Relaxed structures: TaNbW2Co8

In TaNbW2Co8, one Co atom in 24 (site 2 of 4) was replaced by Fe or Ni. All runs used one cell of 36 atoms, in which the atoms and the lattice relaxed.

Fe substituting for Co (site 2 of 4) in TaNbW2Co8 (P3m1), 1 in 24, spin-polarized, relaxed in r2SCAN:
{"group": "P31m", "cell": {"a": 8.239, "c": 7.729}, "sites": [["Co", "1a", 0, 0, 0.5025], ["Co", "2b", "1/3", "2/3", 0.002], ["Co", "2b", "1/3", "2/3", 0.5018], ["Co", "3c", 0, 0.1711, 0.2505], ["Co", "3c", 0, 0.8295, 0.7512], ["Co", "6d", 0.1638, 0.6672, 0.75], ["Co", "6d", 0.1639, 0.4966, 0.2494], ["Fe", "1a", 0, 0, 0.0035], ["Nb", "3c", 0, 0.666, 0.4409], ["Ta", "3c", 0, 0.3353, 0.9387], ["W", "3c", 0, 0.3329, 0.5569], ["W", "3c", 0, 0.6651, 0.0586]]}

Fe substituting for Co (site 2 of 4) in TaNbW2Co8 (P3m1), 1 in 24, spin-polarized, relaxed in PBEsol:
{"group": "P31m", "cell": {"a": 8.078, "c": 7.595}, "sites": [["Co", "1a", 0, 0, 0.5005], ["Co", "2b", "1/3", "2/3", 0.0003], ["Co", "2b", "1/3", "2/3", 0.5004], ["Co", "3c", 0, 0.1683, 0.2477], ["Co", "3c", 0, 0.832, 0.7516], ["Co", "6d", 0.1651, 0.4983, 0.2491], ["Co", "6d", 0.1654, 0.6672, 0.7493], ["Fe", "1a", 0, 0, 0], ["Nb", "3c", 0, 0.6664, 0.433], ["Ta", "3c", 0, 0.3362, 0.9342], ["W", "3c", 0, 0.3323, 0.5684], ["W", "3c", 0, 0.6671, 0.0676]]}

Ni substituting for Co (site 2 of 4) in TaNbW2Co8 (P3m1), 1 in 24, relaxed in r2SCAN:
{"group": "P31m", "cell": {"a": 8.101, "c": 7.626}, "sites": [["Co", "1a", 0, 0, 0.5011], ["Co", "2b", "1/3", "2/3", 0.0002], ["Co", "2b", "1/3", "2/3", 0.5002], ["Co", "3c", 0, 0.1681, 0.2489], ["Co", "3c", 0, 0.8322, 0.7481], ["Co", "6d", 0.1653, 0.4989, 0.2489], ["Co", "6d", 0.1654, 0.6662, 0.7503], ["Nb", "3c", 0, 0.67, 0.435], ["Ni", "1a", 0, 0, 0.0006], ["Ta", "3c", 0, 0.3302, 0.9322], ["W", "3c", 0, 0.3379, 0.5665], ["W", "3c", 0, 0.6614, 0.0701]]}

Ni substituting for Co (site 2 of 4) in TaNbW2Co8 (P3m1), 1 in 24, relaxed in PBEsol:
{"group": "P31m", "cell": {"a": 8.076, "c": 7.596}, "sites": [["Co", "1a", 0, 0, 0.5008], ["Co", "2b", "1/3", "2/3", 0.0002], ["Co", "2b", "1/3", "2/3", 0.5002], ["Co", "3c", 0, 0.1682, 0.7483], ["Co", "3c", 0, 0.8316, 0.2498], ["Co", "6d", 0.1651, 0.6666, 0.2492], ["Co", "6d", 0.1652, 0.4989, 0.7503], ["Nb", "3c", 0, 0.3313, 0.4354], ["Ni", "1a", 0, 0, 0.0006], ["Ta", "3c", 0, 0.6692, 0.9328], ["W", "3c", 0, 0.3377, 0.0686], ["W", "3c", 0, 0.6636, 0.5653]]}
